Relaxed structures: Ca3Cu2Mn2As4

One point defect at a time was put into Ca3Cu2Mn2As4: Ca vacancy (12-fold site); Cu vacancy; As vacancy (4-fold site). The perfect cell has 33 atoms. Its lattice was held, and the atoms relaxed.

A neutral Ca vacancy (12-fold site) in Ca3Cu2Mn2As4 (P-3m1), 33-atom cell, spin-polarized, relaxed in r2SCAN:
{"group": "P-31m", "cell": {"a": 7.241, "c": 14.939}, "sites": [["As", "6k", 0, 0.3326, 0.6124], ["As", "6k", 0, 0.3362, 0.1335], ["Ca", "2c", "1/3", "2/3", 0], ["Ca", "2e", 0, 0, 0.2605], ["Ca", "4h", "1/3", "2/3", 0.2637], ["Cu", "6k", 0, 0.3293, 0.8699], ["Mn", "6k", 0, 0.3336, 0.4437]]}

A neutral Ca vacancy (12-fold site) in Ca3Cu2Mn2As4 (P-3m1), 33-atom cell, spin-polarized, relaxed in PBEsol:
{"group": "P-31m", "cell": {"a": 7.095, "c": 14.747}, "sites": [["As", "6k", 0, 0.3327, 0.6088], ["As", "6k", 0, 0.3348, 0.1342], ["Ca", "2c", "1/3", "2/3", 0], ["Ca", "2e", 0, 0, 0.2628], ["Ca", "4h", "1/3", "2/3", 0.2653], ["Cu", "6k", 0, 0.3305, 0.8682], ["Mn", "6k", 0, 0.3335, 0.4469]]}

A neutral Cu vacancy in Ca3Cu2Mn2As4 (P-3m1), 33-atom cell, spin-polarized, relaxed in r2SCAN:
{"group": "P31m", "cell": {"a": 7.241, "c": 14.939}, "sites": [["As", "1a", 0, 0, 0.132], ["As", "1a", 0, 0, 0.6133], ["As", "2b", "1/3", "2/3", 0.1321], ["As", "2b", "1/3", "2/3", 0.6149], ["As", "3c", 0, 0.3335, 0.3876], ["As", "3c", 0, 0.3392, 0.8678], ["Ca", "3c", 0, 0.6662, 0.2645], ["Ca", "3c", 0, 0.675, 0.9944], ["Ca", "3c", 0, 0.6757, 0.7403], ["Cu", "2b", "1/3", "2/3", 0.8662], ["Cu", "3c", 0, 0.3344, 0.1309], ["Mn", "1a", 0, 0, 0.4449], ["Mn", "2b", "1/3", "2/3", 0.4458], ["Mn", "3c", 0, 0.3348, 0.5572]]}

A neutral Cu vacancy in Ca3Cu2Mn2As4 (P-3m1), 33-atom cell, spin-polarized, relaxed in PBEsol:
{"group": "P31m", "cell": {"a": 7.095, "c": 14.747}, "sites": [["As", "1a", 0, 0, 0.1333], ["As", "1a", 0, 0, 0.6094], ["As", "2b", "1/3", "2/3", 0.1329], ["As", "2b", "1/3", "2/3", 0.6113], ["As", "3c", 0, 0.3331, 0.8666], ["As", "3c", 0, 0.3336, 0.3913], ["Ca", "3c", 0, 0.6664, 0.2665], ["Ca", "3c", 0, 0.6734, 0.9946], ["Ca", "3c", 0, 0.6746, 0.7383], ["Cu", "2b", "1/3", "2/3", 0.8647], ["Cu", "3c", 0, 0.334, 0.1323], ["Mn", "1a", 0, 0, 0.4479], ["Mn", "2b", "1/3", "2/3", 0.4491], ["Mn", "3c", 0, 0.3346, 0.5537]]}

A neutral As vacancy (4-fold site) in Ca3Cu2Mn2As4 (P-3m1), 33-atom cell, spin-polarized, relaxed in r2SCAN:
{"group": "P31m", "cell": {"a": 7.241, "c": 14.939}, "sites": [["As", "1a", 0, 0, 0.1317], ["As", "2b", "1/3", "2/3", 0.1316], ["As", "2b", "1/3", "2/3", 0.6115], ["As", "3c", 0, 0.3284, 0.388], ["As", "3c", 0, 0.3321, 0.8644], ["Ca", "3c", 0, 0.6618, 0.7331], ["Ca", "3c", 0, 0.6672, 0.0002], ["Ca", "3c", 0, 0.6675, 0.2671], ["Cu", "1a", 0, 0, 0.8617], ["Cu", "2b", "1/3", "2/3", 0.8647], ["Cu", "3c", 0, 0.3335, 0.1345], ["Mn", "1a", 0, 0, 0.4631], ["Mn", "2b", "1/3", "2/3", 0.4435], ["Mn", "3c", 0, 0.3182, 0.5566]]}

A neutral As vacancy (4-fold site) in Ca3Cu2Mn2As4 (P-3m1), 33-atom cell, spin-polarized, relaxed in PBEsol:
{"group": "P31m", "cell": {"a": 7.095, "c": 14.747}, "sites": [["As", "1a", 0, 0, 0.1331], ["As", "2b", "1/3", "2/3", 0.1325], ["As", "2b", "1/3", "2/3", 0.6088], ["As", "3c", 0, 0.3274, 0.3921], ["As", "3c", 0, 0.3329, 0.8629], ["Ca", "3c", 0, 0.6661, 0.2698], ["Ca", "3c", 0, 0.6664, 0.9987], ["Ca", "3c", 0, 0.6688, 0.7278], ["Cu", "1a", 0, 0, 0.861], ["Cu", "2b", "1/3", "2/3", 0.8602], ["Cu", "3c", 0, 0.3332, 0.1359], ["Mn", "1a", 0, 0, 0.4809], ["Mn", "2b", "1/3", "2/3", 0.4462], ["Mn", "3c", 0, 0.3305, 0.5528]]}
